Relaxed structures: Li7Mg5Ni4Ag2

Biaxial strain was applied to Li7Mg5Ni4Ag2 in the (001) plane. Positive strain is tensile. Indices refer to the conventional cell of the ordered crystal (Cm). The atoms and the rest of the lattice relaxed, so that the only stress is the imposed one.

Li7Mg5Ni4Ag2 (Cm), relaxed in r2SCAN:
{"group": "Cm", "cell": {"a": 17.851, "b": 4.41, "c": 7.508, "beta": 113.55}, "sites": [["Ag", "2a", 0.0023, 0.5, 0.5214], ["Ag", "2a", 0.0036, 0, 0.9863], ["Li", "2a", 0.0515, 0.5, 0.8922], ["Li", "2a", 0.1549, 0.5, 0.6537], ["Li", "2a", 0.1561, 0, 0.1594], ["Li", "2a", 0.2811, 0.5, 0.4433], ["Li", "2a", 0.2817, 0, 0.9504], ["Li", "2a", 0.445, 0.5, 0.608], ["Li", "2a", 0.4505, 0, 0.1169], ["Mg", "2a", 0.0478, 0, 0.3777], ["Mg", "2a", 0.2159, 0.5, 0.0492], ["Mg", "2a", 0.2229, 0, 0.5599], ["Mg", "2a", 0.3424, 0, 0.3405], ["Mg", "2a", 0.343, 0.5, 0.8413], ["Ni", "2a", 0.113, 0, 0.7807], ["Ni", "2a", 0.1193, 0.5, 0.2885], ["Ni", "2a", 0.3813, 0.5, 0.2133], ["Ni", "2a", 0.3875, 0, 0.7173]]}

Li7Mg5Ni4Ag2 (Cm), -1% biaxial strain in the (001) plane, relaxed in r2SCAN:
{"group": "Cm", "cell": {"a": 17.672, "b": 4.366, "c": 7.539, "beta": 113.19}, "sites": [["Ag", "2a", 0.0027, 0.5, 0.5233], ["Ag", "2a", 0.0033, 0, 0.9874], ["Li", "2a", 0.0514, 0.5, 0.8916], ["Li", "2a", 0.1554, 0.5, 0.6567], ["Li", "2a", 0.1562, 0, 0.1614], ["Li", "2a", 0.2813, 0.5, 0.4427], ["Li", "2a", 0.2815, 0, 0.9497], ["Li", "2a", 0.445, 0.5, 0.6089], ["Li", "2a", 0.4505, 0, 0.117], ["Mg", "2a", 0.0476, 0, 0.3772], ["Mg", "2a", 0.2157, 0.5, 0.05], ["Mg", "2a", 0.2228, 0, 0.56], ["Mg", "2a", 0.3422, 0.5, 0.8387], ["Mg", "2a", 0.3424, 0, 0.3386], ["Ni", "2a", 0.1127, 0, 0.7814], ["Ni", "2a", 0.1198, 0.5, 0.2907], ["Ni", "2a", 0.3814, 0.5, 0.2094], ["Ni", "2a", 0.3878, 0, 0.7151]]}

Li7Mg5Ni4Ag2 (Cm), -1% biaxial strain in the (001) plane, relaxed in PBEsol:
{"group": "Cm", "cell": {"a": 17.521, "b": 4.352, "c": 7.487, "beta": 112.86}, "sites": [["Ag", "2a", 0.003, 0, 0.9867], ["Ag", "2a", 0.004, 0.5, 0.5274], ["Li", "2a", 0.0515, 0.5, 0.8939], ["Li", "2a", 0.1563, 0, 0.1616], ["Li", "2a", 0.1563, 0.5, 0.6577], ["Li", "2a", 0.281, 0.5, 0.4405], ["Li", "2a", 0.282, 0, 0.9503], ["Li", "2a", 0.4448, 0.5, 0.6083], ["Li", "2a", 0.451, 0, 0.1176], ["Mg", "2a", 0.0468, 0, 0.3764], ["Mg", "2a", 0.2148, 0.5, 0.049], ["Mg", "2a", 0.2225, 0, 0.5599], ["Mg", "2a", 0.3417, 0.5, 0.8365], ["Mg", "2a", 0.3433, 0, 0.3393], ["Ni", "2a", 0.1118, 0, 0.7809], ["Ni", "2a", 0.1193, 0.5, 0.2911], ["Ni", "2a", 0.3809, 0.5, 0.2067], ["Ni", "2a", 0.3889, 0, 0.7162]]}

Li7Mg5Ni4Ag2 (Cm), -0.5% biaxial strain in the (001) plane, relaxed in r2SCAN:
{"group": "Cm", "cell": {"a": 17.761, "b": 4.388, "c": 7.521, "beta": 113.35}, "sites": [["Ag", "2a", 0.0025, 0.5, 0.5223], ["Ag", "2a", 0.0034, 0, 0.9868], ["Li", "2a", 0.0515, 0.5, 0.892], ["Li", "2a", 0.1551, 0.5, 0.6552], ["Li", "2a", 0.1561, 0, 0.1604], ["Li", "2a", 0.2812, 0.5, 0.443], ["Li", "2a", 0.2817, 0, 0.9501], ["Li", "2a", 0.445, 0.5, 0.6084], ["Li", "2a", 0.4505, 0, 0.117], ["Mg", "2a", 0.0477, 0, 0.3775], ["Mg", "2a", 0.2158, 0.5, 0.0496], ["Mg", "2a", 0.2228, 0, 0.56], ["Mg", "2a", 0.3424, 0, 0.3395], ["Mg", "2a", 0.3426, 0.5, 0.84], ["Ni", "2a", 0.1129, 0, 0.7811], ["Ni", "2a", 0.1195, 0.5, 0.2896], ["Ni", "2a", 0.3814, 0.5, 0.2115], ["Ni", "2a", 0.3877, 0, 0.7162]]}

Li7Mg5Ni4Ag2 (Cm), -0.5% biaxial strain in the (001) plane, relaxed in PBEsol:
{"group": "Cm", "cell": {"a": 17.609, "b": 4.374, "c": 7.47, "beta": 113.02}, "sites": [["Ag", "2a", 0.4963, 0, 0.4737], ["Ag", "2a", 0.4968, 0.5, 0.014], ["Li", "2a", 0.049, 0.5, 0.8824], ["Li", "2a", 0.0551, 0, 0.3922], ["Li", "2a", 0.2179, 0.5, 0.0493], ["Li", "2a", 0.2191, 0, 0.5592], ["Li", "2a", 0.3438, 0.5, 0.8394], ["Li", "2a", 0.3441, 0, 0.3438], ["Li", "2a", 0.4485, 0, 0.1059], ["Mg", "2a", 0.1567, 0.5, 0.6598], ["Mg", "2a", 0.1578, 0, 0.1622], ["Mg", "2a", 0.2775, 0.5, 0.44], ["Mg", "2a", 0.2851, 0, 0.9514], ["Mg", "2a", 0.453, 0.5, 0.6234], ["Ni", "2a", 0.1112, 0.5, 0.2827], ["Ni", "2a", 0.1191, 0, 0.7911], ["Ni", "2a", 0.3809, 0, 0.71], ["Ni", "2a", 0.3881, 0.5, 0.2195]]}

Li7Mg5Ni4Ag2 (Cm), +0.5% biaxial strain in the (001) plane, relaxed in r2SCAN:
{"group": "Cm", "cell": {"a": 17.94, "b": 4.432, "c": 7.498, "beta": 113.77}, "sites": [["Ag", "2a", 0.4963, 0.5, 0.0141], ["Ag", "2a", 0.4978, 0, 0.4795], ["Li", "2a", 0.0495, 0.5, 0.8831], ["Li", "2a", 0.0549, 0, 0.3924], ["Li", "2a", 0.2182, 0.5, 0.0493], ["Li", "2a", 0.2189, 0, 0.5563], ["Li", "2a", 0.344, 0.5, 0.8415], ["Li", "2a", 0.3454, 0, 0.3478], ["Li", "2a", 0.4485, 0, 0.1077], ["Mg", "2a", 0.1566, 0, 0.1574], ["Mg", "2a", 0.1576, 0.5, 0.6585], ["Mg", "2a", 0.2771, 0.5, 0.4402], ["Mg", "2a", 0.284, 0, 0.9512], ["Mg", "2a", 0.4521, 0.5, 0.6221], ["Ni", "2a", 0.1127, 0.5, 0.2817], ["Ni", "2a", 0.1188, 0, 0.7849], ["Ni", "2a", 0.3809, 0, 0.7126], ["Ni", "2a", 0.3868, 0.5, 0.2197]]}

Li7Mg5Ni4Ag2 (Cm), +0.5% biaxial strain in the (001) plane, relaxed in PBEsol:
{"group": "Cm", "cell": {"a": 17.786, "b": 4.418, "c": 7.448, "beta": 113.42}, "sites": [["Ag", "2a", 0.0033, 0.5, 0.5241], ["Ag", "2a", 0.0036, 0, 0.985], ["Li", "2a", 0.0515, 0.5, 0.8942], ["Li", "2a", 0.1553, 0.5, 0.6532], ["Li", "2a", 0.1561, 0, 0.159], ["Li", "2a", 0.2807, 0.5, 0.4417], ["Li", "2a", 0.2822, 0, 0.9513], ["Li", "2a", 0.445, 0.5, 0.6069], ["Li", "2a", 0.451, 0, 0.1174], ["Mg", "2a", 0.0471, 0, 0.377], ["Mg", "2a", 0.2151, 0.5, 0.0479], ["Mg", "2a", 0.2226, 0, 0.5601], ["Mg", "2a", 0.3432, 0.5, 0.8407], ["Mg", "2a", 0.3432, 0, 0.3419], ["Ni", "2a", 0.1121, 0, 0.7798], ["Ni", "2a", 0.1187, 0.5, 0.2877], ["Ni", "2a", 0.3808, 0.5, 0.2129], ["Ni", "2a", 0.3885, 0, 0.7193]]}

Li7Mg5Ni4Ag2 (Cm), +1% biaxial strain in the (001) plane, relaxed in r2SCAN:
{"group": "Cm", "cell": {"a": 18.029, "b": 4.454, "c": 7.492, "beta": 114.01}, "sites": [["Ag", "2a", 0.0021, 0.5, 0.5197], ["Ag", "2a", 0.0038, 0, 0.9855], ["Li", "2a", 0.0514, 0.5, 0.8924], ["Li", "2a", 0.1544, 0.5, 0.6508], ["Li", "2a", 0.156, 0, 0.1575], ["Li", "2a", 0.281, 0.5, 0.4441], ["Li", "2a", 0.2819, 0, 0.951], ["Li", "2a", 0.4453, 0.5, 0.6074], ["Li", "2a", 0.4505, 0, 0.1168], ["Mg", "2a", 0.0478, 0, 0.378], ["Mg", "2a", 0.216, 0.5, 0.0484], ["Mg", "2a", 0.2229, 0, 0.5596], ["Mg", "2a", 0.3425, 0, 0.3424], ["Mg", "2a", 0.3438, 0.5, 0.8439], ["Ni", "2a", 0.1134, 0, 0.7798], ["Ni", "2a", 0.119, 0.5, 0.2863], ["Ni", "2a", 0.3811, 0.5, 0.2168], ["Ni", "2a", 0.3871, 0, 0.7194]]}

Li7Mg5Ni4Ag2 (Cm), +1% biaxial strain in the (001) plane, relaxed in PBEsol:
{"group": "Cm", "cell": {"a": 17.875, "b": 4.44, "c": 7.441, "beta": 113.65}, "sites": [["Ag", "2a", 0.4961, 0.5, 0.0155], ["Ag", "2a", 0.4969, 0, 0.4769], ["Li", "2a", 0.049, 0.5, 0.8827], ["Li", "2a", 0.0549, 0, 0.3934], ["Li", "2a", 0.2177, 0.5, 0.0484], ["Li", "2a", 0.2193, 0, 0.5578], ["Li", "2a", 0.3439, 0.5, 0.8418], ["Li", "2a", 0.345, 0, 0.3483], ["Li", "2a", 0.4486, 0, 0.1059], ["Mg", "2a", 0.1563, 0, 0.1578], ["Mg", "2a", 0.1568, 0.5, 0.6571], ["Mg", "2a", 0.2774, 0.5, 0.44], ["Mg", "2a", 0.2849, 0, 0.9525], ["Mg", "2a", 0.4529, 0.5, 0.6229], ["Ni", "2a", 0.1117, 0.5, 0.2797], ["Ni", "2a", 0.1194, 0, 0.7853], ["Ni", "2a", 0.3815, 0, 0.7134], ["Ni", "2a", 0.3877, 0.5, 0.2206]]}

Li7Mg5Ni4Ag2 (Cm), +1% biaxial strain in the (001) plane, other dimensions held, relaxed in r2SCAN:
{"group": "Cm", "cell": {"a": 18.029, "b": 4.454, "c": 7.52, "beta": 113.76}, "sites": [["Ag", "2a", 0.0022, 0.5, 0.5202], ["Ag", "2a", 0.0037, 0, 0.9857], ["Li", "2a", 0.0515, 0.5, 0.8922], ["Li", "2a", 0.1544, 0.5, 0.652], ["Li", "2a", 0.1558, 0, 0.158], ["Li", "2a", 0.2811, 0.5, 0.4439], ["Li", "2a", 0.2818, 0, 0.9506], ["Li", "2a", 0.4453, 0.5, 0.6076], ["Li", "2a", 0.4506, 0, 0.1168], ["Mg", "2a", 0.0478, 0, 0.3779], ["Mg", "2a", 0.2162, 0.5, 0.0493], ["Mg", "2a", 0.2228, 0, 0.5597], ["Mg", "2a", 0.3428, 0, 0.3419], ["Mg", "2a", 0.3438, 0.5, 0.8432], ["Ni", "2a", 0.1132, 0, 0.7799], ["Ni", "2a", 0.1192, 0.5, 0.2877], ["Ni", "2a", 0.381, 0.5, 0.2153], ["Ni", "2a", 0.3869, 0, 0.718]]}

Li7Mg5Ni4Ag2 (Cm), +1% biaxial strain in the (001) plane, other dimensions held, relaxed in PBEsol:
{"group": "Cm", "cell": {"a": 17.875, "b": 4.44, "c": 7.469, "beta": 113.41}, "sites": [["Ag", "2a", 0.4963, 0.5, 0.0153], ["Ag", "2a", 0.4967, 0, 0.476], ["Li", "2a", 0.0489, 0.5, 0.8826], ["Li", "2a", 0.0548, 0, 0.3931], ["Li", "2a", 0.2178, 0.5, 0.0488], ["Li", "2a", 0.2192, 0, 0.5581], ["Li", "2a", 0.3441, 0.5, 0.8415], ["Li", "2a", 0.3449, 0, 0.3471], ["Li", "2a", 0.4486, 0, 0.1058], ["Mg", "2a", 0.1564, 0.5, 0.6575], ["Mg", "2a", 0.1564, 0, 0.1587], ["Mg", "2a", 0.2774, 0.5, 0.4401], ["Mg", "2a", 0.2848, 0, 0.9517], ["Mg", "2a", 0.453, 0.5, 0.6231], ["Ni", "2a", 0.1119, 0.5, 0.281], ["Ni", "2a", 0.1195, 0, 0.787], ["Ni", "2a", 0.3812, 0, 0.712], ["Ni", "2a", 0.388, 0.5, 0.2206]]}
